Ba2PI (R3m)

Ba2PI was derived from Ca2PI (R3m) by replacing Ca by Ba.

Structure relaxed by r2SCAN in the program VASP. Also run on that structure: the hybrid HSE06 (VASP).

Computing times, on virtual CPUs of a shared Intel Xeon server
Method | k-points | One run
r2SCAN (VASP) | 8×8×8 | not given
r2SCAN+D3(BJ) (GPAW) | 8×8×8 | 13 min on 2 CPUs
TASK (GPAW) | 8×8×8 | 8.7 min on 2 CPUs
r2SCANh (VASP) | 4×4×4 | not given
HSE06 (VASP) | 4×4×4 | not given
One run is the wall time to compute the 4-atom cell from scratch, at fixed geometry with those k-points, plus any analysis of its bands, orbitals and charges, which differs between methods.

Spin-orbit coupling is left out of the properties listed below, though the crystal holds I. The formation energy's elemental references include the I2 molecule and orthorhombic P. For the thermal conductivity, force constants were fitted to randomly displaced supercells, with k-meshes of their own, for the phonons' Boltzmann equation with three-phonon, four-phonon and isotope scattering. The crystal is perfect, ordered and at its 0 K volume, and conduction and scattering by electrons are left out. With r2SCAN or PBEsol, half of about 90 measured crystals came within a fifth and nine in ten within a factor of 2, not counting the softest and most anharmonic, for which no value is given. Heat that tunnels between modes is added, by Wigner's formula. Where no program gave Born charges under r2SCAN, PBEsol's were used, which in eleven tests changed a value by up to 4%. A learned potential lacks long-range dipole forces, and is typically 10 to 25% from DFT.

The crystal is trigonal (R3m). Its primitive cell in fractional coordinates:
a, b, c = 4.694, 4.694, 8.957 Å; α, β, γ = 90°, 105.19°, 120°
P 0.7901 0.3951 0.1852
Ba 0.9912 0.9956 0.9867
Ba 0.5881 0.794 0.3821
I 0.453 0.2265 0.6796

Band gap (eV): r2SCAN gives 1.71, HSE06 gives 2.15
Formation energy (eV/atom): r2SCAN gives −1.745
Volume per atom (Å³): r2SCAN gives 40.74
Mean lattice thermal conductivity at 300 K (W/(m K)): r2SCAN gives 1.57

In r2SCAN the gap is direct; the valence edge is mainly P p; the conduction edge is mainly Ba d. The machine-learned potential PET-OMAD-S disagrees on the mean lattice thermal conductivity at 300 K, giving 0.96 W/(m K).

At 0 K, r2SCAN finds no imaginary vibration at the zone centre.